Ru5Co4Ni (P4/mmm)

This crystal was derived from Fe5Co4Ni (P4/mmm; itself made from CoFe by substitution) by replacing Fe by Ru.

How was it computed?
We optimised the atoms and lattice with plane-wave PBEsol in VASP, keeping the symmetry. We then ran r2SCAN+rVV10 (VASP) and RPBE (Quantum ESPRESSO) on the result. For comparison we relaxed it with the machine-learned potential MACE-MPA-0.

Computing times, on virtual CPUs of a shared server
Method | k-points | One run
PBEsol (VASP) | 12×12×3 | not given
RPBE (Quantum ESPRESSO) | 12×12×3 | 4.1 min on 16 CPUs
r2SCAN+rVV10 (VASP) | 12×12×3 | not given
MACE-MPA-0 | n/a | 1.2 s on 1 CPU
One run is the wall time to compute the 10-atom cell from scratch, at fixed geometry with those k-points, plus any analysis of its bands, orbitals and charges, which differs between methods.

A machine-learned potential finds that this structure, once disturbed, distorts and gains at least 206 meV per atom. The density of states is a broadened average over interpolated bands, and can be 20% or more from the value at the Fermi level itself. The spins were started parallel, and another order may lie lower.

What does the calculation predict?
Property | PBEsol | MACE-MPA-0 | r2SCAN+rVV10 | RPBE
Formation energy (eV/atom) | 0.329 | 0.318 | n/a | n/a
Spin moment per atom (μB) | 0.62 | n/a | 1.28 | 0.69
Volume per atom (Å³) | 11.98 | 12.55 | n/a | n/a
Density of states at E_F (states/eV per atom) | 1.60 | n/a | 1.09 | 1.57

It has no band gap in PBEsol, and the states at the Fermi level are mainly Co d and Ru d.

What is known of its stability?
At 0 K, MACE-MPA-0 finds it unstable against strain. In PBEsol it is unstable against its elements.

Where are the atoms?
The crystal is tetragonal (P4/mmm). Its primitive cell in POSCAR format:
Ru5Co4Ni
1.0
2.9874 0 0
0 2.9874 0
0 0 13.4235
Ru Co Ni
5 4 1
Direct
0 0 0.8997
0 0 0.1003
0 0 0.3005
0 0 0.5
0 0 0.6995
0.5 0.5 0.2006
0.5 0.5 0.3986
0.5 0.5 0.6014
0.5 0.5 0.7994
0.5 0.5 0